Relaxed structures: In3AlSbP3

In In3AlSbP3, every P atom was replaced by N or As. Each began in the structure of In3AlSbP3, and the atoms and the lattice relaxed within its symmetry.

In3AlSbP3 (Pmm2), relaxed in WC (Quantum ESPRESSO):
{"group": "Pmm2", "cell": {"a": 4.213, "b": 8.354, "c": 5.939}, "sites": [["Al", "1a", 0, 0, 0.0403], ["In", "1b", 0, 0.5, 0.9855], ["In", "2h", 0.5, 0.2584, 0.4862], ["P", "1d", 0.5, 0.5, 0.742], ["P", "2g", 0, 0.2484, 0.2406], ["Sb", "1c", 0.5, 0, 0.7784]]}

In3AlSbP3 (Pmm2), relaxed in HSE12+SOC (our DFT code):
{"group": "Pmm2", "cell": {"a": 4.215, "b": 8.36, "c": 5.953}, "sites": [["Al", "1a", 0, 0, 0.0396], ["In", "1b", 0, 0.5, 0.9857], ["In", "2h", 0.5, 0.2582, 0.4866], ["P", "1d", 0.5, 0.5, 0.7418], ["P", "2g", 0, 0.2482, 0.2408], ["Sb", "1c", 0.5, 0, 0.7781]]}

In3AlSbP3 (Pmm2), relaxed in LDA (CP2K):
{"group": "Pmm2", "cell": {"a": 4.183, "b": 8.298, "c": 5.894}, "sites": [["Al", "1a", 0, 0, 0.0387], ["In", "1b", 0, 0.5, 0.9864], ["In", "2h", 0.5, 0.2584, 0.4866], ["P", "1d", 0.5, 0.5, 0.7423], ["P", "2g", 0, 0.2479, 0.2405], ["Sb", "1c", 0.5, 0, 0.7784]]}

In3AlSbN3 (Pmm2), relaxed in r2SCAN (our DFT code):
{"group": "Pmm2", "cell": {"a": 3.669, "b": 7.264, "c": 5.398}, "sites": [["Al", "1a", 0, 0, 0.1195], ["In", "1b", 0, 0.5, 0.9665], ["In", "2h", 0.5, 0.2813, 0.4613], ["N", "1d", 0.5, 0.5, 0.7363], ["N", "2g", 0, 0.2524, 0.2348], ["Sb", "1c", 0.5, 0, 0.7855]]}

In3AlSbN3 (Pmm2), relaxed in HSE06 (our DFT code):
{"group": "Pmm2", "cell": {"a": 3.654, "b": 7.255, "c": 5.379}, "sites": [["Al", "1a", 0, 0, 0.122], ["In", "1b", 0, 0.5, 0.9654], ["In", "2h", 0.5, 0.2809, 0.4612], ["N", "1d", 0.5, 0.5, 0.7347], ["N", "2g", 0, 0.2536, 0.235], ["Sb", "1c", 0.5, 0, 0.7855]]}

In3AlSbN3 (Pmm2), relaxed in HSE12+SOC (our DFT code):
{"group": "Pmm2", "cell": {"a": 3.652, "b": 7.235, "c": 5.356}, "sites": [["Al", "1a", 0, 0, 0.1214], ["In", "1b", 0, 0.5, 0.9654], ["In", "2h", 0.5, 0.2808, 0.4611], ["N", "1d", 0.5, 0.5, 0.735], ["N", "2g", 0, 0.2541, 0.2352], ["Sb", "1c", 0.5, 0, 0.7856]]}

In3AlSbAs3 (Pmm2), relaxed in WC (Quantum ESPRESSO):
{"group": "Pmm2", "cell": {"a": 4.322, "b": 8.609, "c": 6.099}, "sites": [["Al", "1a", 0, 0, 0.0278], ["As", "1d", 0.5, 0.5, 0.7415], ["As", "2g", 0, 0.2455, 0.2406], ["In", "1b", 0, 0.5, 0.9901], ["In", "2h", 0.5, 0.253, 0.4911], ["Sb", "1c", 0.5, 0, 0.7772]]}

In3AlSbAs3 (Pmm2), relaxed in HSE12+SOC (our DFT code):
{"group": "Pmm2", "cell": {"a": 4.323, "b": 8.598, "c": 6.102}, "sites": [["Al", "1a", 0, 0, 0.027], ["As", "1d", 0.5, 0.5, 0.7419], ["As", "2g", 0, 0.2454, 0.241], ["In", "1b", 0, 0.5, 0.99], ["In", "2h", 0.5, 0.2531, 0.491], ["Sb", "1c", 0.5, 0, 0.777]]}

In3AlSbAs3 (Pmm2), relaxed in LDA (CP2K):
{"group": "Pmm2", "cell": {"a": 4.291, "b": 8.544, "c": 6.042}, "sites": [["Al", "1a", 0, 0, 0.0266], ["As", "1d", 0.5, 0.5, 0.7418], ["As", "2g", 0, 0.2451, 0.2406], ["In", "1b", 0, 0.5, 0.9905], ["In", "2h", 0.5, 0.2529, 0.4912], ["Sb", "1c", 0.5, 0, 0.7775]]}

In3AlSbAs3 (Pmm2), held on the lattice of In3AlSbP3, relaxed in r2SCAN (our DFT code):
{"group": "Pmm2", "cell": {"a": 4.231, "b": 8.387, "c": 5.972}, "sites": [["Al", "1a", 0, 0, 0.028], ["As", "1d", 0.5, 0.5, 0.7422], ["As", "2g", 0, 0.2455, 0.2405], ["In", "1b", 0, 0.5, 0.9897], ["In", "2h", 0.5, 0.2528, 0.4901], ["Sb", "1c", 0.5, 0, 0.7787]]}

In3AlSbAs3 (Pmm2), held on the lattice of In3AlSbP3, relaxed in PBEsol (our DFT code):
{"group": "Pmm2", "cell": {"a": 4.213, "b": 8.356, "c": 5.939}, "sites": [["Al", "1a", 0, 0, 0.0283], ["As", "1d", 0.5, 0.5, 0.7422], ["As", "2g", 0, 0.2461, 0.2407], ["In", "1b", 0, 0.5, 0.9895], ["In", "2h", 0.5, 0.2528, 0.49], ["Sb", "1c", 0.5, 0, 0.7784]]}

In3AlSbAs3 (Pmm2), held on the lattice of In3AlSbP3, relaxed in HSE06 (our DFT code):
{"group": "Pmm2", "cell": {"a": 4.226, "b": 8.379, "c": 5.967}, "sites": [["Al", "1a", 0, 0, 0.0276], ["As", "1d", 0.5, 0.5, 0.7422], ["As", "2g", 0, 0.2456, 0.2407], ["In", "1b", 0, 0.5, 0.9898], ["In", "2h", 0.5, 0.2527, 0.4903], ["Sb", "1c", 0.5, 0, 0.7784]]}

In3AlSbAs3 (Pmm2), held on the lattice of In3AlSbP3, relaxed in HSE12+SOC (our DFT code):
{"group": "Pmm2", "cell": {"a": 4.215, "b": 8.36, "c": 5.953}, "sites": [["Al", "1a", 0, 0, 0.0275], ["As", "1d", 0.5, 0.5, 0.7424], ["As", "2g", 0, 0.2458, 0.2408], ["In", "1b", 0, 0.5, 0.9899], ["In", "2h", 0.5, 0.2528, 0.4903], ["Sb", "1c", 0.5, 0, 0.778]]}
